Crystal record: Sr2AuP (Cmcm)

Sr2AuP was built from Sr2AuN (Cmcm) by replacing N by P.

How was it computed?
Structure relaxed by r2SCAN in the program VASP. Relaxed separately: PBEsol (VASP) and the machine-learned potential PET-MAD-S 1.6.

Computing times, on virtual CPUs of a shared server
Method | k-points | One run
r2SCAN (VASP) | 9×7×9 | not given
r2SCAN (GPAW) | 9×7×9 | 55 min on 8 CPUs
PBEsol (VASP) | 9×7×9 | not given
LAK (VASP) | 9×7×9 | not given
PET-MAD-S 1.6 | n/a | under 1 s on 1 CPU
One run is the wall time to compute the 8-atom cell from scratch, at fixed geometry with those k-points, plus any analysis of its bands, orbitals and charges, which differs between methods.

A machine-learned potential finds that this structure, once disturbed, distorts and gains at least 21 meV per atom. The formation energy's elemental references include orthorhombic P.

What does the calculation predict?
Property | Method and value
Formation energy (eV/atom) | PBEsol gives −0.783, PET-MAD-S 1.6 gives −0.975
Volume per atom (Å³) | r2SCAN gives 31.41, PBEsol gives 30.05, PET-MAD-S 1.6 gives 31.02

It has no band gap in r2SCAN.

What is known of its stability?
At 0 K, PET-MAD-S 1.6 finds it unstable, with imaginary vibration at the zone centre (down to 28i cm⁻¹).

Where are the atoms?
The crystal is orthorhombic (Cmcm). Its primitive cell in extended XYZ format, in Å:
8
Lattice="4.2782 0 0 0 0 5.8627 2.1391 -10.0192 0" pbc="T T T"
P 4.278 -3.658 1.466
P 2.139 -6.361 4.397
Sr 4.278 -4.215 4.397
Sr 2.139 -5.805 1.466
Sr 2.139 -1.613 1.466
Sr 4.278 -8.406 4.397
Au 4.278 -0.831 4.397
Au 2.139 -9.188 1.466